Relaxed structures: TaNbW2S8

In a sheet of TaNbW2S8, one S atom in 24 (next to 1 Nb, 1 Ta and 1 W) was replaced by Cl or I. All runs used one cell of 36 atoms, in which the atoms and the in-plane lattice relaxed.

Cl substituting for S (next to 1 Nb, 1 Ta and 1 W) in a sheet of TaNbW2S8, 1 in 24, relaxed in PBE:
36
Lattice="-5.6854 9.817 0 -5.6858 -9.8173 0 0 0 16.1398" pbc="T T F"
S -4.728 -4.896 6.493
S -7.603 -3.284 6.52
S -1.922 -3.259 6.521
S -10.379 -1.631 6.493
S -7.605 0.013 6.517
S -1.917 -0.013 6.531
S -10.396 1.634 6.505
S -4.729 1.629 6.499
S -7.614 3.289 6.531
S -1.934 3.254 6.524
S -4.709 4.901 6.505
S -4.715 -1.64 6.565
Nb -5.676 -6.538 8.066
W -2.873 -4.882 8.064
Ta -5.689 -3.3 8.058
W -8.524 -1.63 8.06
W -2.823 -1.642 8.07
Ta -11.333 -0.013 8.067
Nb -5.697 0.022 8.071
W -8.54 1.644 8.067
W -2.875 1.619 8.066
Ta -5.668 3.267 8.067
W -2.852 4.893 8.066
Nb -5.656 6.556 8.067
S -4.72 -4.898 9.637
S -7.61 -3.278 9.606
S -1.914 -3.274 9.613
S -10.373 -1.632 9.634
S -7.619 0.009 9.616
S -1.91 0 9.605
S -10.396 1.635 9.626
S -4.72 1.638 9.64
S -7.615 3.291 9.599
S -1.934 3.255 9.607
S -4.707 4.902 9.626
Cl -4.711 -1.647 9.717

I substituting for S (next to 1 Nb, 1 Ta and 1 W) in a sheet of TaNbW2S8, 1 in 24, relaxed in PBE:
36
Lattice="-5.7044 9.8551 0 -5.7078 -9.857 0 0 0 16.1398" pbc="T T F"
S -4.745 -4.906 6.49
S -7.622 -3.293 6.516
S -1.943 -3.266 6.523
S -10.41 -1.64 6.464
S -7.622 0.005 6.513
S -1.936 -0.019 6.532
S -10.432 1.636 6.469
S -4.746 1.625 6.496
S -7.647 3.308 6.504
S -1.947 3.259 6.497
S -4.726 4.921 6.469
S -4.73 -1.645 6.674
Nb -5.701 -6.574 8.029
W -8.565 -1.639 8.043
Ta -11.366 -0.015 8.032
W -8.574 1.654 8.034
Ta -5.691 3.288 8.03
W -2.866 4.907 8.033
Nb -5.668 6.582 8.032
W -2.881 -4.912 8.053
Ta -5.726 -3.345 8.087
W -2.796 -1.649 8.112
Nb -5.734 0.055 8.103
W -2.882 1.635 8.055
S -4.734 -4.974 9.625
S -7.68 -3.311 9.59
S -10.416 -1.64 9.603
S -7.69 0.025 9.602
S -1.873 0.034 9.596
S -10.433 1.639 9.587
S -4.731 1.699 9.63
S -7.638 3.295 9.57
S -1.936 3.275 9.577
S -4.724 4.922 9.587
S -7.582 6.533 9.603
I -4.732 -1.645 10.156
